Relaxed structures: InAl3N4

One point defect at a time was put into InAl3N4: N vacancy (site 1 of 4); N vacancy (site 2 of 4); In vacancy. The perfect cell has 32 atoms. Its lattice was held, and the atoms relaxed.

A neutral N vacancy (site 1 of 4) in InAl3N4 (P3m1), 32-atom cell, spin-polarized, relaxed in PBE (VASP):
{"group": "P3m1", "cell": {"a": 6.46, "c": 10.538}, "sites": [["Al", "1a", 0, 0, 0.2638], ["Al", "1a", 0, 0, 0.729], ["Al", "1b", "1/3", "2/3", 0.4989], ["Al", "3d", 0.0015, 0.5007, 0.7344], ["Al", "3d", 0.0016, 0.5008, 0.2649], ["Al", "3d", 0.3405, 0.1703, 0.5003], ["In", "1b", "1/3", "2/3", 0.9984], ["In", "3d", 0.3346, 0.1673, 0.9966], ["N", "1a", 0, 0, 0.0858], ["N", "1b", "1/3", "2/3", 0.3199], ["N", "1b", "1/3", "2/3", 0.7863], ["N", "3d", 0.0016, 0.5008, 0.5538], ["N", "3d", 0.3316, 0.1658, 0.7825], ["N", "3d", 0.3316, 0.1658, 0.3212], ["N", "3d", 0.5002, 0.0004, 0.0877]]}

A neutral N vacancy (site 2 of 4) in InAl3N4 (P3m1), 32-atom cell, spin-polarized, relaxed in PBE (VASP):
{"group": "P3m1", "cell": {"a": 6.46, "c": 10.538}, "sites": [["Al", "1a", 0, 0, 0.5005], ["Al", "1c", "2/3", "1/3", 0.2643], ["Al", "1c", "2/3", "1/3", 0.7342], ["Al", "3d", 0.1651, 0.3303, 0.2621], ["Al", "3d", 0.173, 0.346, 0.7362], ["Al", "3d", 0.5006, 0.0012, 0.4986], ["In", "1a", 0, 0, 0.9737], ["In", "3d", 0.0012, 0.5006, 0.0008], ["N", "1a", 0, 0, 0.3213], ["N", "1c", "2/3", "1/3", 0.0869], ["N", "1c", "2/3", "1/3", 0.5537], ["N", "3d", 0.0009, 0.5005, 0.3188], ["N", "3d", 0.1614, 0.3228, 0.084], ["N", "3d", 0.1664, 0.3328, 0.5564], ["N", "3d", 0.5011, 0.0022, 0.7888]]}
